Relaxed structures: Fe3PtN

In Fe3PtN, one N atom in 7 was replaced by C, O or P. All runs used one cell of 35 atoms, in which the atoms and the lattice relaxed.

Fe3PtN (R-3m), spin-polarized, relaxed in r2SCAN:
{"group": "R-3m", "cell": {"a": 5.439, "c": 6.666}, "sites": [["Fe", "9e", 0, 0.5, 0], ["N", "3b", 0, 0, 0.5], ["Pt", "3a", 0, 0, 0]]}

Fe3PtN (started in R-3m), spin-polarized, relaxed in PBEsol:
{"group": "Pm-3m", "cell": {"a": 3.795}, "sites": [["Fe", "3c", 0, 0.5, 0.5], ["N", "1b", 0.5, 0.5, 0.5], ["Pt", "1a", 0, 0, 0]]}

Fe3PtN (R-3m), spin-polarized, relaxed in r2SCAN+rVV10:
{"group": "R-3m", "cell": {"a": 5.421, "c": 6.643}, "sites": [["Fe", "9e", 0, 0.5, 0], ["N", "3b", 0, 0, 0.5], ["Pt", "3a", 0, 0, 0]]}

C substituting for N in Fe3PtN (R-3m), 1 in 7, spin-polarized, relaxed in r2SCAN:
{"group": "R-3", "cell": {"a": 14.409, "c": 6.673}, "sites": [["C", "3b", 0, 0, 0.5], ["Fe", "9e", 0, 0.5, 0], ["Fe", "18f", 0.0239, 0.1192, 0.3317], ["Fe", "18f", 0.0241, 0.6201, 0.338], ["Fe", "18f", 0.0717, 0.8556, 0.9997], ["N", "18f", 0.0486, 0.2401, 0.1634], ["Pt", "3a", 0, 0, 0], ["Pt", "18f", 0.0472, 0.2363, 0.6648]]}

C substituting for N in Fe3PtN (R-3m), 1 in 7, spin-polarized, relaxed in PBEsol:
{"group": "R-3", "cell": {"a": 14.209, "c": 6.578}, "sites": [["C", "3b", 0, 0, 0.5], ["Fe", "9e", 0, 0.5, 0], ["Fe", "18f", 0.0239, 0.1192, 0.3335], ["Fe", "18f", 0.0246, 0.6194, 0.3339], ["Fe", "18f", 0.071, 0.8571, 0.9998], ["N", "18f", 0.0485, 0.2396, 0.1638], ["Pt", "3a", 0, 0, 0], ["Pt", "18f", 0.0476, 0.2381, "2/3"]]}

O substituting for N in Fe3PtN (R-3m), 1 in 7, spin-polarized, relaxed in r2SCAN:
{"group": "R-3", "cell": {"a": 14.408, "c": 6.669}, "sites": [["Fe", "9e", 0, 0.5, 0], ["Fe", "18f", 0.0249, 0.1221, 0.3276], ["Fe", "18f", 0.0251, 0.6204, 0.3385], ["Fe", "18f", 0.0709, 0.8556, 0.999], ["N", "18f", 0.0497, 0.2413, 0.1604], ["O", "3b", 0, 0, 0.5], ["Pt", "3a", 0, 0, 0], ["Pt", "18f", 0.0472, 0.2363, 0.6645]]}

O substituting for N in Fe3PtN (R-3m), 1 in 7, spin-polarized, relaxed in PBEsol:
{"group": "R-3", "cell": {"a": 14.22, "c": 6.576}, "sites": [["Fe", "9e", 0, 0.5, 0], ["Fe", "18f", 0.0238, 0.6195, 0.3344], ["Fe", "18f", 0.0243, 0.1215, 0.3289], ["Fe", "18f", 0.0713, 0.8564, 0.0002], ["N", "18f", 0.0486, 0.2389, 0.1653], ["O", "3b", 0, 0, 0.5], ["Pt", "3a", 0, 0, 0], ["Pt", "18f", 0.0476, 0.2373, 0.6659]]}

P substituting for N in Fe3PtN (R-3m), 1 in 7, spin-polarized, relaxed in r2SCAN:
{"group": "R-3", "cell": {"a": 14.552, "c": 6.769}, "sites": [["Fe", "9e", 0, 0.5, 0], ["Fe", "18f", 0.0264, 0.1296, 0.3078], ["Fe", "18f", 0.0266, 0.6238, 0.3493], ["Fe", "18f", 0.0714, 0.85, 0.0001], ["N", "18f", 0.0532, 0.2477, 0.1495], ["P", "3b", 0, 0, 0.5], ["Pt", "3a", 0, 0, 0], ["Pt", "18f", 0.0466, 0.2338, 0.6613]]}

P substituting for N in Fe3PtN (R-3m), 1 in 7, spin-polarized, relaxed in PBEsol:
{"group": "R-3", "cell": {"a": 14.335, "c": 6.667}, "sites": [["Fe", "9e", 0, 0.5, 0], ["Fe", "18f", 0.0254, 0.1286, 0.3096], ["Fe", "18f", 0.0258, 0.6227, 0.345], ["Fe", "18f", 0.0716, 0.8533, 0.9995], ["N", "18f", 0.0522, 0.2468, 0.1508], ["P", "3b", 0, 0, 0.5], ["Pt", "3a", 0, 0, 0], ["Pt", "18f", 0.0467, 0.235, 0.6623]]}

P substituting for N in Fe3PtN (R-3m), 1 in 7, spin-polarized, relaxed in r2SCAN+rVV10:
{"group": "R-3", "cell": {"a": 14.504, "c": 6.741}, "sites": [["Fe", "9e", 0, 0.5, 0], ["Fe", "18f", 0.0265, 0.6237, 0.3492], ["Fe", "18f", 0.0265, 0.1295, 0.308], ["Fe", "18f", 0.0713, 0.8504, 0.9998], ["N", "18f", 0.0532, 0.2477, 0.1495], ["P", "3b", 0, 0, 0.5], ["Pt", "3a", 0, 0, 0], ["Pt", "18f", 0.0466, 0.2339, 0.6612]]}
